Relaxed structures: MnVO3

Hydrostatic pressure was applied to MnVO3. The atoms and the lattice relaxed at each pressure.

MnVO3 (R-3), at 1.5 GPa, spin-polarized, relaxed in PBE (VASP):
{"group": "R-3", "cell": {"a": 5.011, "c": 14.136}, "sites": [["Mn", "6c", 0, 0, 0.1453], ["O", "18f", 0.0129, 0.3642, 0.9217], ["V", "6c", 0, 0, 0.3482]]}

MnVO3 (R-3), at 3 GPa, spin-polarized, relaxed in PBE (VASP):
{"group": "R-3", "cell": {"a": 4.996, "c": 14.081}, "sites": [["Mn", "6c", 0, 0, 0.1457], ["O", "18f", 0.0131, 0.3636, 0.9214], ["V", "6c", 0, 0, 0.348]]}

MnVO3 (R-3), at 6 GPa, spin-polarized, relaxed in PBE (VASP):
{"group": "R-3", "cell": {"a": 4.968, "c": 13.978}, "sites": [["Mn", "6c", 0, 0, 0.1465], ["O", "18f", 0.0134, 0.3623, 0.9209], ["V", "6c", 0, 0, 0.3477]]}
